Relaxed structures: Sr3TiRu2O9

A uniaxial stress strained Sr3TiRu2O9 along [100]. Positive strain is tensile. Indices refer to the conventional cell of the ordered crystal (Cmmm). On the cubic axes of the simpler crystal in which Ti and Ru aren't told apart, [100] is of the type <110>. The atoms and the rest of the lattice relaxed, so that the only stress is the imposed one.

Sr3TiRu2O9 (Cmmm), +0.75% uniaxial strain along [100], spin-polarized, relaxed in PBE (VASP):
{"group": "Cmmm", "cell": {"a": 5.627, "b": 16.722, "c": 3.957}, "sites": [["O", "2d", 0, 0, 0.5], ["O", "4e", 0.25, 0.25, 0], ["O", "4j", 0, 0.3358, 0.5], ["O", "8p", 0.2477, 0.0828, 0], ["Ru", "4i", 0, 0.3335, 0], ["Sr", "2c", 0, 0.5, 0.5], ["Sr", "4j", 0, 0.1653, 0.5], ["Ti", "2a", 0, 0, 0]]}

Sr3TiRu2O9 (Cmmm), +1.5% uniaxial strain along [100], spin-polarized, relaxed in PBE (VASP):
{"group": "Cmmm", "cell": {"a": 5.669, "b": 16.678, "c": 3.95}, "sites": [["O", "2d", 0, 0, 0.5], ["O", "4e", 0.25, 0.25, 0], ["O", "4j", 0, 0.3357, 0.5], ["O", "8p", 0.2475, 0.0829, 0], ["Ru", "4i", 0, 0.3335, 0], ["Sr", "2c", 0, 0.5, 0.5], ["Sr", "4j", 0, 0.1655, 0.5], ["Ti", "2a", 0, 0, 0]]}

Sr3TiRu2O9 (Cmmm), +2.25% uniaxial strain along [100], spin-polarized, relaxed in PBE (VASP):
{"group": "Cmmm", "cell": {"a": 5.711, "b": 16.637, "c": 3.942}, "sites": [["O", "2d", 0, 0, 0.5], ["O", "4e", 0.25, 0.25, 0], ["O", "4j", 0, 0.3355, 0.5], ["O", "8p", 0.2473, 0.083, 0], ["Ru", "4i", 0, 0.3335, 0], ["Sr", "2c", 0, 0.5, 0.5], ["Sr", "4j", 0, 0.1657, 0.5], ["Ti", "2a", 0, 0, 0]]}

Sr3TiRu2O9 (Cmmm), +2.25% uniaxial strain along [100], other dimensions held, spin-polarized, relaxed in PBE (VASP):
{"group": "Cmmm", "cell": {"a": 5.711, "b": 16.769, "c": 3.964}, "sites": [["O", "2d", 0, 0, 0.5], ["O", "4e", 0.25, 0.25, 0], ["O", "4j", 0, 0.3358, 0.5], ["O", "8p", 0.2475, 0.0829, 0], ["Ru", "4i", 0, 0.3335, 0], ["Sr", "2c", 0, 0.5, 0.5], ["Sr", "4j", 0, 0.1655, 0.5], ["Ti", "2a", 0, 0, 0]]}
